Magnetic moments of YNiGa (Pnma)

The starting structure is Materials Project mp-1102603.

Method
VASP relaxed the atoms and the lattice in PBE, with PBE PAW potentials (Ni_pv, Ga_d, Y_sv), a 520 eV cutoff, Gaussian smearing of 0.1 eV and 4×6×4 k-points along the computed cell's own vectors. The spins are collinear and spin–orbit coupling is left out, so no moment has an orbital part. An atom's moment is the part within a sphere round it, so the atoms' moments needn't add up to the cell's.

Computing times, on virtual CPUs of a shared server
Method | k-points | Work | Runs | Total CPU time
PBE (VASP) | 4×6×4 | 1 cell of 12 atoms, relaxed | 6 | 8.1 h
A total includes any relaxation, mostly from another method's geometry, and further runs for band edges, spin states, other properties or references, whose cells and meshes can differ.

The PBE formation energy is against the pure elements, each relaxed by the same method, and has no fitted corrections. In a test on known compounds, such values lay typically 0.05 eV per atom from measured enthalpies, and over 0.18 in one case of ten. It doesn't show whether the crystal is stable against other compounds.

Structure
The crystal is orthorhombic, Pnma (No. 62), with a = 6.899 Å, b = 4.305 Å, c = 7.303 Å. These and the sites are of the conventional cell, and the computed one has 12 atoms.

Element | Site | Position | Spin moment in PBE (μB)
Ni | 4c | 0.2070, 1/4, 0.9085 | 0.00
Ga | 4c | 0.1788, 3/4, 0.0800 | 0.00
Y | 4c | 0.4829, 1/4, 0.1974 | 0.00

Results
Net spin moment of the 12-atom cell: PBE gives 0.00 μB
Formation energy: PBE gives −0.648 eV/atom
Volume: PBE gives 18.07 Å³ per atom

In PBE the state given has no atom with a moment of 0.1 μB or more, and no gap or one of under 0.1 eV. Its spins started with sizes of 1.5 μB on Ni. The crystal was first relaxed from a start with parallel spins, and two other patterns of signs were then tried at that geometry. Both ended with much the same moments as the first. An order that wasn't tried may lie lower. The relaxation kept the symmetry of the atoms and their starting spins. Any distortions of under 0.02 Å were then averaged out.